Relaxed structures: In4NAs2Sb

One point defect at a time was put into In4NAs2Sb: In-on-As antisite (site 1 of 2); In vacancy (next to 1 As and 3 Sb); H interstitial. The perfect cell has 32 atoms. Its lattice was held, and the atoms relaxed.

A neutral In-on-As antisite (site 1 of 2) in In4NAs2Sb (R3m), 32-atom cell, relaxed in r2SCAN:
{"group": "R3m", "cell": {"a": 8.393, "c": 41.811}, "sites": [["As", "3a", 0, 0, 0.0072], ["As", "9b", 0.167, 0.3339, 0.3414], ["As", "9b", 0.1675, 0.3351, 0.8242], ["In", "3a", 0, 0, 0.1813], ["In", "3a", 0, 0, 0.4262], ["In", "3a", 0, 0, 0.491], ["In", "3a", 0, 0, 0.6989], ["In", "3a", 0, 0, 0.9465], ["In", "9b", 0.0013, 0.5007, 0.9462], ["In", "9b", 0.0031, 0.5016, 0.6974], ["In", "9b", 0.1732, 0.3464, 0.76], ["In", "9b", 0.175, 0.35, 0.5162], ["N", "3a", 0, 0, 0.75], ["N", "9b", 0.0179, 0.5089, 0.7487], ["Sb", "3a", 0, 0, 0.2486], ["Sb", "9b", 0.1676, 0.3352, 0.5827]]}

A neutral In-on-As antisite (site 1 of 2) in In4NAs2Sb (R3m), 32-atom cell, relaxed in PBEsol:
{"group": "R3m", "cell": {"a": 8.331, "c": 41.835}, "sites": [["As", "3a", 0, 0, 0.0078], ["As", "9b", 0.167, 0.3339, 0.3412], ["As", "9b", 0.1674, 0.3347, 0.8238], ["In", "3a", 0, 0, 0.181], ["In", "3a", 0, 0, 0.4259], ["In", "3a", 0, 0, 0.4906], ["In", "3a", 0, 0, 0.6989], ["In", "3a", 0, 0, 0.9474], ["In", "9b", 0.0014, 0.5007, 0.9463], ["In", "9b", 0.0018, 0.5009, 0.6978], ["In", "9b", 0.1715, 0.3431, 0.7598], ["In", "9b", 0.1749, 0.3499, 0.5164], ["N", "3a", 0, 0, 0.75], ["N", "9b", 0.0136, 0.5068, 0.749], ["Sb", "3a", 0, 0, 0.2481], ["Sb", "9b", 0.1682, 0.3364, 0.5825]]}

A neutral In vacancy (next to 1 As and 3 Sb) in In4NAs2Sb (R3m), 32-atom cell, relaxed in r2SCAN:
{"group": "R3m", "cell": {"a": 8.393, "c": 41.811}, "sites": [["As", "3a", 0, 0, 0.5004], ["As", "3a", 0, 0, 0.9937], ["As", "9b", 0.0047, 0.5023, 0.5075], ["As", "9b", 0.0055, 0.5027, 0.9916], ["In", "3a", 0, 0, 0.1968], ["In", "3a", 0, 0, 0.6782], ["In", "3a", 0, 0, 0.9283], ["In", "9b", 0.0021, 0.5011, 0.9281], ["In", "9b", 0.0182, 0.5091, 0.1973], ["In", "9b", 0.1672, 0.3343, 0.017], ["In", "9b", 0.1714, 0.3429, 0.7782], ["N", "3a", 0, 0, 0.2487], ["N", "9b", 0.1672, 0.3344, 0.5825], ["Sb", "3a", 0, 0, 0.7467], ["Sb", "9b", 0.2022, 0.4044, 0.0848]]}

A neutral In vacancy (next to 1 As and 3 Sb) in In4NAs2Sb (R3m), 32-atom cell, relaxed in PBEsol:
{"group": "R3m", "cell": {"a": 8.331, "c": 41.835}, "sites": [["As", "3a", 0, 0, 0.4984], ["As", "3a", 0, 0, 0.9936], ["As", "9b", 0.0051, 0.5026, 0.5073], ["As", "9b", 0.006, 0.503, 0.9916], ["In", "3a", 0, 0, 0.1972], ["In", "3a", 0, 0, 0.6787], ["In", "3a", 0, 0, 0.9279], ["In", "9b", 0.0017, 0.5008, 0.9281], ["In", "9b", 0.0211, 0.5106, 0.1973], ["In", "9b", 0.167, 0.3341, 0.0175], ["In", "9b", 0.1735, 0.3471, 0.7782], ["N", "3a", 0, 0, 0.249], ["N", "9b", 0.0008, 0.5004, 0.249], ["Sb", "3a", 0, 0, 0.7469], ["Sb", "9b", 0.2042, 0.4085, 0.085]]}

A neutral H interstitial in In4NAs2Sb (R3m), 32-atom cell, relaxed in r2SCAN:
33
Lattice="-4.1963 7.2683 0 -8.3927 0 0 0 4.8455 13.9369" pbc="T T T"
As -6.267 3.633 0.323
As -4.18 7.243 0.323
As -8.387 7.265 0.393
As -2.041 3.6 0.478
In -7.618 6.821 2.881
H -6.05 1.07 3.007
In -6.351 3.762 2.986
In -4.335 7.253 2.986
In -2.2 3.695 3.186
N -6.812 1.51 3.537
N -4.394 4.96 3.485
N -8.172 4.866 3.553
N -6.202 8.277 3.553
In -4.274 4.89 5.632
In -8.38 4.87 5.697
In -10.605 8.546 5.671
In -6.309 8.455 5.697
As -4.243 2.439 6.559
As -10.53 6.09 6.559
As -8.467 2.466 6.714
As -6.316 6.068 6.765
In -2.112 6.105 9.171
In -8.442 9.679 9.171
In -6.306 6.063 9.348
In -4.212 9.704 9.317
Sb -2.166 3.673 10.455
Sb -8.434 7.292 10.525
Sb -4.174 7.266 10.567
Sb -10.476 10.887 10.568
In -6.294 10.903 13.278
In -8.38 7.26 13.359
In -4.118 7.291 13.4
In -10.469 10.822 13.4

A neutral H interstitial in In4NAs2Sb (R3m), 32-atom cell, relaxed in PBEsol:
33
Lattice="-4.1655 7.2148 0 -8.3309 0 0 0 4.8099 13.9449" pbc="T T T"
As -6.223 3.612 0.326
As -4.156 7.191 0.326
As -8.343 7.222 0.405
As -2.017 3.57 0.501
In -7.561 6.77 2.888
H -5.976 1.045 3.004
In -6.302 3.729 2.988
In -4.298 7.2 2.987
In -2.154 3.649 3.206
N -6.753 1.494 3.527
N -8.15 4.812 3.547
N -4.34 4.91 3.475
N -6.159 8.26 3.547
In -4.243 4.855 5.62
In -8.319 4.829 5.695
In -6.259 8.397 5.695
In -10.528 8.483 5.658
As -4.213 2.424 6.561
As -10.454 6.044 6.561
As -0.071 2.446 6.733
As -6.269 6.024 6.767
In -2.103 6.062 9.158
In -8.379 9.607 9.157
In -6.263 6.019 9.344
In -4.185 9.633 9.327
Sb -2.161 3.654 10.476
Sb -8.382 7.241 10.536
Sb -4.145 7.208 10.588
Sb -10.392 10.804 10.587
In -6.265 10.832 13.293
In -8.317 7.208 13.359
In -4.082 7.246 13.41
In -10.399 10.734 13.41
